Relaxed structures: ZnSnSe2

Superlattices of ZnSnSe2 and MgSnSe2 were built with (001) interfaces. Each has n planes of Zn and then n of Mg, and n was varied. Indices refer to the conventional cell of the ordered crystal (Pm). Each stands free: its atoms and lattice relaxed, so the two kinds of layer share one in-plane lattice. The two pure crystals are given unstrained, in the same structure.

MgZnSn2Se4 (Pm), 2 + 2 superlattice, relaxed in PBEsol (VASP):
{"group": "Pm", "cell": {"a": 4.059, "b": 4.214, "c": 24.877, "beta": 90.88}, "sites": [["Mg", "1b", 0.2453, 0.5, 0.2547], ["Mg", "1b", 0.7264, 0.5, 0.9986], ["Se", "1a", 0.1786, 0, 0.6964], ["Se", "1a", 0.18, 0, 0.1979], ["Se", "1a", 0.6563, 0, 0.9419], ["Se", "1a", 0.7031, 0, 0.4521], ["Se", "1b", 0.2323, 0.5, 0.0653], ["Se", "1b", 0.242, 0.5, 0.5625], ["Se", "1b", 0.722, 0.5, 0.8064], ["Se", "1b", 0.7511, 0.5, 0.3217], ["Sn", "1a", 0.0749, 0, 0.8577], ["Sn", "1a", 0.1357, 0, 0.3685], ["Sn", "1a", 0.6038, 0, 0.1141], ["Sn", "1a", 0.6051, 0, 0.6124], ["Zn", "1b", 0.2119, 0.5, 0.747], ["Zn", "1b", 0.7315, 0.5, 0.5028]]}

MgSnSe2 (Pm), relaxed in PBEsol (VASP):
{"group": "Pm", "cell": {"a": 4.078, "b": 4.337, "c": 6.519, "beta": 107.35}, "sites": [["Mg", "1b", 0.2701, 0.5, 0.0017], ["Se", "1a", 0.213, 0, 0.7833], ["Se", "1b", 0.8955, 0.5, 0.2651], ["Sn", "1a", 0.6214, 0, 0.4498]]}
